Relaxed structures: GaAl5N6

In GaAl5N6, one Ga atom in 4 was replaced by Ge or Pb. All runs used one cell of 48 atoms, in which the atoms and the lattice relaxed.

Ge substituting for Ga in GaAl5N6 (R3), 1 in 4, spin-polarized, relaxed in PBE (VASP):
{"group": "R3", "cell": {"a": 10.915, "c": 15.227}, "sites": [["Al", "3a", 0, 0, 0.1657], ["Al", "3a", 0, 0, 0.5006], ["Al", "9b", 0, 0.8343, 0.3333], ["Al", "9b", 0.0005, 0.3346, 0.3336], ["Al", "9b", 0.0008, 0.832, 0.6654], ["Al", "9b", 0.0019, 0.5011, 0.1656], ["Al", "9b", 0.1655, 0.6675, 0.6679], ["Al", "9b", 0.1676, 0.3353, 0.8343], ["Ga", "9b", 0.0001, 0.4997, 0.8331], ["Ge", "3a", 0, 0, 0.8335], ["N", "3a", 0, 0, 0.0387], ["N", "3a", 0, 0, 0.3743], ["N", "3a", 0, 0, 0.6995], ["N", "9b", 0.0006, 0.5001, 0.375], ["N", "9b", 0.0038, 0.8373, 0.5401], ["N", "9b", 0.0052, 0.3376, 0.5411], ["N", "9b", 0.1566, 0.6674, 0.5427], ["N", "9b", 0.1647, 0.1615, 0.2074], ["N", "9b", 0.1662, 0.3338, 0.0369], ["N", "9b", 0.1665, 0.833, 0.3725]]}

Pb substituting for Ga in GaAl5N6 (R3), 1 in 4, spin-polarized, relaxed in PBE (VASP):
{"group": "R3", "cell": {"a": 10.968, "c": 15.329}, "sites": [["Al", "3a", 0, 0, 0.1655], ["Al", "3a", 0, 0, 0.5006], ["Al", "9b", 0.0008, 0.8308, 0.6619], ["Al", "9b", 0.0009, 0.3355, 0.3339], ["Al", "9b", 0.0048, 0.5036, 0.1649], ["Al", "9b", 0.1625, 0.6674, 0.6704], ["Al", "9b", 0.165, 0.165, 0.3334], ["Al", "9b", 0.1685, 0.8301, 0.8355], ["Ga", "9b", 0.0003, 0.4986, 0.8332], ["N", "3a", 0, 0, 0.038], ["N", "3a", 0, 0, 0.3743], ["N", "3a", 0, 0, 0.6844], ["N", "9b", 0.0017, 0.8365, 0.5377], ["N", "9b", 0.0025, 0.5011, 0.3766], ["N", "9b", 0.0067, 0.3385, 0.5415], ["N", "9b", 0.1393, 0.6678, 0.5483], ["N", "9b", 0.1619, 0.1608, 0.2076], ["N", "9b", 0.1656, 0.3349, 0.0379], ["N", "9b", 0.1664, 0.8323, 0.372], ["Pb", "3a", 0, 0, 0.833]]}
